Relaxed structures: ScHfIr2

Films of ScHfIr2 with (110) faces were cut to different thicknesses. Each has the bulk's composition, and bare surfaces. The in-plane lattice was held at the bulk's, and all atoms relaxed.

ScHfIr2 (P4/mmm), relaxed in r2SCAN:
{"group": "P4/mmm", "cell": {"a": 3.12, "c": 7.009}, "sites": [["Hf", "1b", 0, 0, 0.5], ["Ir", "2h", 0.5, 0.5, 0.2549], ["Sc", "1a", 0, 0, 0]]}

ScHfIr2 (P4/mmm), relaxed in PBEsol:
{"group": "P4/mmm", "cell": {"a": 3.1, "c": 6.948}, "sites": [["Hf", "1b", 0, 0, 0.5], ["Ir", "2h", 0.5, 0.5, 0.2524], ["Sc", "1a", 0, 0, 0]]}

The (110) surface of ScHfIr2 (P4/mmm), 4.4 Å film, relaxed in r2SCAN:
8
Lattice="7.0092 0 0 0 4.4128 0 0 0 15.1921" pbc="T T F"
Hf 3.505 2.206 6.421
Sc 0 2.206 6.458
Ir 1.861 0 6.674
Ir 5.148 0 6.674
Ir 1.861 2.206 8.518
Ir 5.148 2.206 8.518
Sc 0 0 8.734
Hf 3.505 0 8.771

The (110) surface of ScHfIr2 (P4/mmm), 4.4 Å film, relaxed in PBEsol:
8
Lattice="6.948 0 0 0 4.3841 0 0 0 15.1921" pbc="T T F"
Hf 3.474 2.192 6.419
Sc 0 2.192 6.456
Ir 1.832 0 6.686
Ir 5.116 0 6.686
Ir 1.832 2.192 8.506
Ir 5.116 2.192 8.506
Sc 0 0 8.736
Hf 3.474 0 8.773

The (110) surface of ScHfIr2 (P4/mmm), 6.6 Å film, relaxed in r2SCAN:
12
Lattice="7.0092 0 0 0 4.4128 0 0 0 17.3842" pbc="T T F"
Sc 0 2.206 6.356
Hf 3.505 2.206 6.4
Ir 1.822 0 6.622
Ir 5.187 0 6.622
Sc 0 0 8.692
Hf 3.505 0 8.692
Ir 1.816 2.206 8.692
Ir 5.193 2.206 8.692
Ir 1.822 0 10.763
Ir 5.187 0 10.763
Sc 0 2.206 11.028
Hf 3.505 2.206 10.984

The (110) surface of ScHfIr2 (P4/mmm), 6.6 Å film, relaxed in PBEsol:
12
Lattice="6.948 0 0 0 4.3841 0 0 0 17.3842" pbc="T T F"
Sc 0 2.192 6.369
Hf 3.474 2.192 6.411
Ir 1.795 0 6.633
Ir 5.153 0 6.633
Sc 0 0 8.692
Hf 3.474 0 8.692
Ir 1.787 2.192 8.692
Ir 5.161 2.192 8.692
Ir 1.795 0 10.751
Ir 5.153 0 10.751
Sc 0 2.192 11.015
Hf 3.474 2.192 10.973

The (110) surface of ScHfIr2 (P4/mmm), 8.8 Å film, relaxed in r2SCAN:
16
Lattice="7.0092 0 0 0 4.4128 0 0 0 19.5763" pbc="T T F"
Sc 0 2.206 6.3
Hf 3.505 2.206 6.346
Ir 1.831 0 6.621
Ir 5.178 0 6.621
Sc 0 0 8.628
Hf 3.505 0 8.651
Ir 1.799 2.206 8.663
Ir 5.21 2.206 8.663
Ir 1.799 0 10.913
Ir 5.21 0 10.913
Sc 0 2.206 10.949
Hf 3.505 2.206 10.925
Ir 1.831 2.206 12.955
Ir 5.178 2.206 12.955
Hf 3.505 0 13.23
Sc 0 0 13.276

The (110) surface of ScHfIr2 (P4/mmm), 8.8 Å film, relaxed in PBEsol:
16
Lattice="6.948 0 0 0 4.3841 0 0 0 19.5763" pbc="T T F"
Sc 0 2.192 6.32
Hf 3.474 2.192 6.365
Ir 1.805 0 6.639
Ir 5.143 0 6.639
Sc 0 0 8.641
Hf 3.474 0 8.662
Ir 1.773 2.192 8.666
Ir 5.175 2.192 8.666
Ir 1.773 0 10.911
Ir 5.175 0 10.911
Sc 0 2.192 10.936
Hf 3.474 2.192 10.914
Ir 1.805 2.192 12.937
Ir 5.143 2.192 12.937
Hf 3.474 0 13.212
Sc 0 0 13.256

The (110) surface of ScHfIr2 (P4/mmm), 11.0 Å film, relaxed in r2SCAN:
20
Lattice="7.0092 0 0 0 4.4128 0 0 0 21.7684" pbc="T T F"
Sc 0 2.206 6.249
Hf 3.505 2.206 6.31
Ir 1.828 0 6.604
Ir 5.181 0 6.604
Sc 0 0 8.591
Hf 3.505 0 8.618
Ir 1.81 2.206 8.677
Ir 5.199 2.206 8.677
Ir 1.784 0 10.884
Ir 5.225 0 10.884
Sc 0 2.206 10.884
Hf 3.505 2.206 10.884
Ir 1.81 2.206 13.091
Ir 5.199 2.206 13.091
Sc 0 0 13.177
Hf 3.505 0 13.151
Ir 1.828 0 15.164
Ir 5.181 0 15.164
Sc 0 2.206 15.519
Hf 3.505 2.206 15.458

The (110) surface of ScHfIr2 (P4/mmm), 11.0 Å film, relaxed in PBEsol:
20
Lattice="6.948 0 0 0 4.3841 0 0 0 21.7684" pbc="T T F"
Sc 0 2.192 6.279
Hf 3.474 2.192 6.334
Ir 1.801 0 6.628
Ir 5.147 0 6.628
Sc 0 0 8.61
Hf 3.474 0 8.633
Ir 1.782 2.192 8.685
Ir 5.166 2.192 8.685
Ir 1.76 0 10.884
Ir 5.188 0 10.884
Sc 0 2.192 10.884
Hf 3.474 2.192 10.884
Hf 3.474 0 13.135
Ir 1.782 2.192 13.083
Ir 5.166 2.192 13.083
Sc 0 0 13.158
Ir 1.801 0 15.14
Ir 5.147 0 15.14
Hf 3.474 2.192 15.434
Sc 0 2.192 15.489
